Relaxed structures: CaLa2Zn

One point defect at a time was put into CaLa2Zn: Ca vacancy; La-on-Ca antisite; La interstitial. The perfect cell has 32 atoms. Its lattice was held, and the atoms relaxed.

CaLa2Zn (P4/mmm), relaxed in r2SCAN:
{"group": "P4/mmm", "cell": {"a": 3.872, "c": 9.077}, "sites": [["Ca", "1a", 0, 0, 0], ["La", "2h", 0.5, 0.5, 0.3179], ["Zn", "1b", 0, 0, 0.5]]}

CaLa2Zn (P4/mmm), relaxed in PBEsol:
{"group": "P4/mmm", "cell": {"a": 3.808, "c": 8.684}, "sites": [["Ca", "1a", 0, 0, 0], ["La", "2h", 0.5, 0.5, 0.3123], ["Zn", "1b", 0, 0, 0.5]]}

CaLa2Zn (P4/mmm), relaxed in r2SCAN+D3(BJ):
{"group": "P4/mmm", "cell": {"a": 3.851, "c": 8.872}, "sites": [["Ca", "1a", 0, 0, 0], ["La", "2h", 0.5, 0.5, 0.3145], ["Zn", "1b", 0, 0, 0.5]]}

A neutral Ca vacancy in CaLa2Zn (P4/mmm), 32-atom cell, relaxed in r2SCAN:
{"group": "I4/mmm", "cell": {"a": 10.952, "c": 18.153}, "sites": [["Ca", "2b", 0, 0, 0.5], ["Ca", "4c", 0, 0.5, 0], ["Ca", "8h", 0.2397, 0.2397, 0], ["La", "16n", 0, 0.2486, 0.1631], ["La", "16n", 0, 0.2523, 0.3448], ["Zn", "4d", 0, 0.5, 0.25], ["Zn", "4e", 0, 0, 0.2569], ["Zn", "8f", 0.25, 0.25, 0.25]]}

A neutral Ca vacancy in CaLa2Zn (P4/mmm), 32-atom cell, relaxed in PBEsol:
{"group": "I4/mmm", "cell": {"a": 10.772, "c": 17.368}, "sites": [["Ca", "2b", 0, 0, 0.5], ["Ca", "4c", 0, 0.5, 0], ["Ca", "8h", 0.2429, 0.2429, 0], ["La", "16n", 0, 0.2475, 0.1591], ["La", "16n", 0, 0.2527, 0.3476], ["Zn", "4d", 0, 0.5, 0.25], ["Zn", "4e", 0, 0, 0.2585], ["Zn", "8f", 0.25, 0.25, 0.25]]}

A neutral Ca vacancy in CaLa2Zn (P4/mmm), 32-atom cell, relaxed in r2SCAN+D3(BJ):
{"group": "I4/mmm", "cell": {"a": 10.892, "c": 17.743}, "sites": [["Ca", "2b", 0, 0, 0.5], ["Ca", "4c", 0, 0.5, 0], ["Ca", "8h", 0.2406, 0.2406, 0], ["La", "16n", 0, 0.2474, 0.1608], ["La", "16n", 0, 0.2528, 0.3466], ["Zn", "4d", 0, 0.5, 0.25], ["Zn", "4e", 0, 0, 0.2584], ["Zn", "8f", 0.25, 0.25, 0.25]]}

A neutral La-on-Ca antisite in CaLa2Zn (P4/mmm), 32-atom cell, relaxed in r2SCAN:
{"group": "I4/mmm", "cell": {"a": 10.952, "c": 18.153}, "sites": [["Ca", "2b", 0, 0, 0.5], ["Ca", "4c", 0, 0.5, 0], ["Ca", "8h", 0.2483, 0.2483, 0], ["La", "2a", 0, 0, 0], ["La", "16n", 0, 0.2457, 0.1557], ["La", "16n", 0, 0.2512, 0.3388], ["Zn", "4d", 0, 0.5, 0.25], ["Zn", "4e", 0, 0, 0.2513], ["Zn", "8f", 0.25, 0.25, 0.25]]}

A neutral La-on-Ca antisite in CaLa2Zn (P4/mmm), 32-atom cell, relaxed in PBEsol:
{"group": "I4/mmm", "cell": {"a": 10.772, "c": 17.368}, "sites": [["Ca", "2b", 0, 0, 0.5], ["Ca", "4c", 0, 0.5, 0], ["Ca", "8h", 0.247, 0.247, 0], ["La", "2a", 0, 0, 0], ["La", "16n", 0, 0.2454, 0.1538], ["La", "16n", 0, 0.2515, 0.3432], ["Zn", "4d", 0, 0.5, 0.25], ["Zn", "4e", 0, 0, 0.2536], ["Zn", "8f", 0.25, 0.25, 0.25]]}

A neutral La-on-Ca antisite in CaLa2Zn (P4/mmm), 32-atom cell, relaxed in r2SCAN+D3(BJ):
{"group": "I4/mmm", "cell": {"a": 10.892, "c": 17.743}, "sites": [["Ca", "2b", 0, 0, 0.5], ["Ca", "4c", 0, 0.5, 0], ["Ca", "8h", 0.2483, 0.2483, 0], ["La", "2a", 0, 0, 0], ["La", "16n", 0, 0.2458, 0.1543], ["La", "16n", 0, 0.2513, 0.3408], ["Zn", "4d", 0, 0.5, 0.25], ["Zn", "4e", 0, 0, 0.2521], ["Zn", "8f", 0.25, 0.25, 0.25]]}

A neutral La interstitial in CaLa2Zn (P4/mmm), 32-atom cell, relaxed in r2SCAN:
33
Lattice="-7.7442 7.7442 0 -7.7442 -7.7442 0 7.7442 0 9.0766" pbc="T T T"
Ca -7.56 -3.872 0.008
Ca -11.521 3.872 0.004
Ca -3.532 3.872 0.611
La -1.704 -1.829 2.487
La -9.448 1.829 2.487
La -6.018 -6.127 2.582
La -6.018 -1.617 2.582
La -5.909 1.866 2.948
La -5.909 5.878 2.948
La -9.535 -1.786 2.991
La -1.791 1.786 2.991
La -4.191 -3.872 3.783
Zn -3.808 3.872 4.171
Zn -3.794 -7.471 4.42
Zn -3.794 -0.273 4.42
Zn -7.456 -3.872 4.475
Zn -0.194 -3.872 4.479
Zn -0.122 -0.179 4.681
Zn -7.866 0.179 4.681
La 2.048 -2.02 6.047
La -5.696 2.02 6.047
La -2.006 1.978 6.068
La -2.006 5.766 6.068
La -5.99 -1.64 6.208
La 1.754 1.64 6.208
La -1.905 -5.766 6.363
La -1.905 -1.978 6.363
Zn -4.296 -3.872 7.065
Ca -7.808 0.037 8.891
Ca -0.064 -0.037 8.891
Ca 0.423 3.872 8.85
Ca -3.95 -0.11 9.011
Ca 3.795 0.11 9.011

A neutral La interstitial in CaLa2Zn (P4/mmm), 32-atom cell, relaxed in PBEsol:
33
Lattice="-7.6168 7.6168 0 -7.6168 -7.6168 0 7.6168 0 8.684" pbc="T T T"
Ca -11.392 3.808 0.018
Ca -3.484 3.808 0.66
La -1.694 -1.839 2.316
La -9.311 1.839 2.316
La -5.892 -5.996 2.448
La -5.892 -1.621 2.448
La -9.302 -1.765 2.833
La -5.841 1.826 2.778
La -1.686 1.765 2.833
La -5.841 5.791 2.778
La -4.036 -3.808 3.637
Zn -3.741 3.808 3.973
Zn -3.704 -0.197 4.176
Zn -11.321 0.197 4.176
Zn -0.171 -3.808 4.323
Zn -7.323 -3.808 4.365
Zn -0.155 -0.223 4.495
Zn -7.771 0.223 4.495
La 2.043 -1.981 5.844
La -5.574 1.981 5.844
La -5.875 -1.539 5.934
La 1.742 1.539 5.934
La -1.973 1.951 5.877
La -1.973 5.666 5.877
La -1.95 -5.658 6.097
La -1.95 -1.959 6.097
Zn -4.322 -3.808 6.779
Ca 0.417 3.808 8.42
Ca -0.058 -0.062 8.469
Ca -7.675 0.062 8.469
Ca 0.13 -3.808 8.648
Ca -3.86 -0.125 8.651
Ca 3.757 0.125 8.651

A neutral La interstitial in CaLa2Zn (P4/mmm), 32-atom cell, relaxed in r2SCAN+D3(BJ):
33
Lattice="-7.7015 7.7015 0 -7.7015 -7.7015 0 7.7015 0 8.8715" pbc="T T T"
Ca -7.507 -3.851 0.004
Ca -11.469 3.851 0.017
Ca -3.495 3.851 0.632
La -1.683 -1.82 2.383
La -9.385 1.82 2.383
La -5.984 -6.096 2.501
La -5.984 -1.605 2.501
La -5.899 1.839 2.85
La -5.899 5.862 2.85
La -9.454 -1.769 2.91
La -1.752 1.769 2.91
La -4.14 -3.851 3.681
Zn -3.793 3.851 4.018
Zn -3.763 -7.434 4.307
Zn -3.763 -0.267 4.307
Zn -7.395 -3.851 4.409
Zn -0.193 -3.851 4.384
Zn -0.141 -0.196 4.616
Zn -7.842 0.196 4.616
La 2.066 -2.013 5.924
La -5.635 2.013 5.924
La -2.007 1.989 5.96
La -2.007 5.712 5.96
La -5.96 -1.597 6.103
La 1.742 1.597 6.103
La -1.921 -5.718 6.241
La -1.921 -1.984 6.241
Zn -4.329 -3.851 6.924
Ca 0.424 3.851 8.635
Ca -0.072 -0.058 8.659
Ca -7.773 0.058 8.659
Ca -3.921 -0.109 8.819
Ca 3.781 0.109 8.819
